Tetragonal Mg5Co4Bi from first principles

This crystal was derived from Mg5Pd4Bi (P4/mmm) by replacing Pd by Co.

How was it computed?
We optimised the atoms and lattice with plane-wave PBEsol in VASP, keeping the symmetry. We then ran r2SCAN+SOC (VASP) on the result. For comparison we relaxed it with the machine-learned potential PET-OMat-S.

Computing times, on virtual CPUs of a shared Intel Xeon server
Method | k-points | One run
PBEsol (VASP) | 11×11×2 | not given
r2SCAN+SOC (VASP) | 11×11×2 | not given
PET-OMat-S | n/a | under 1 s on 1 CPU
PBEsol+DMFT (w2dynamics) | 12×12×2 | 10 min on 8 CPUs
One run is the wall time to compute the 10-atom cell from scratch, at fixed geometry with those k-points, plus any analysis of its bands, orbitals and charges, which differs between methods. DMFT's k-points and times are for primitive cells, which can have fewer atoms, and one run covers its bands and all the iterations of its loop.

A machine-learned potential finds that this structure, once disturbed, distorts and gains at least 31 meV per atom. Optical values are for the mean permittivity over polarisations, from direct transitions, broadened by 0.1 eV or more, and lack excitons, local fields and phonons. They have a k-mesh of their own (16×16×4), which can leave them a few per cent off. Free electrons have Gaussian fillings of 0.2 eV here, and an assumed damping of 0.1 eV. In tests on known metals, the reflectance of orange or red light was typically 5 points off, but up to 30 in coloured ones such as copper and gold. Bulk Mg5Co4Bi was computed with parallel spins. At its relaxed geometry under PBEsol, one antiparallel start ends about 120 meV per magnetic atom higher, and no other order was tried.

Where are the atoms?
The crystal is tetragonal (P4/mmm). Its primitive cell in POSCAR format:
Mg5Co4Bi
1.0
0 -2.2362 2.2362
0 2.2362 2.2362
-16.0426 0 0
Mg Co Bi
5 4 1
Direct
0 0 0
0 0 0.1736
0 0 0.8264
0 0 0.3482
0 0 0.6518
0.5 0.5 0.0776
0.5 0.5 0.9224
0.5 0.5 0.258
0.5 0.5 0.742
0.5 0.5 0.5

What does the calculation predict?
Property | Method and value
Formation energy (eV/atom) | PBEsol gives 0.219, PET-OMat-S gives 0.185
Spin moment per atom (μB) | PBEsol gives 0.26, r2SCAN+SOC gives 0.51
Volume per atom (Å³) | PBEsol gives 16.04, PET-OMat-S gives 16.73
Reflectance at 589 nm (%) | PBEsol gives 54.5

It has no band gap in PBEsol, and the states at the Fermi level are mainly Co d. The hybrid HSE06 in the program VASP has no result, as it failed a test of convergence. Dynamical mean-field theory (PBEsol+DMFT in w2dynamics; U = 7.3 eV and J = 0.88 eV on Co d) describes the paramagnet at 600 K. Such results depend on U and J. The paramagnet is a Fermi liquid. It has a mass enhancement of 2.0 and no large unscreened d moment.

What is known of its stability?
At 0 K, PET-OMat-S finds it unstable, with imaginary vibration in a supercell of 40 atoms (down to 119i cm⁻¹). In PBEsol it is unstable against its elements.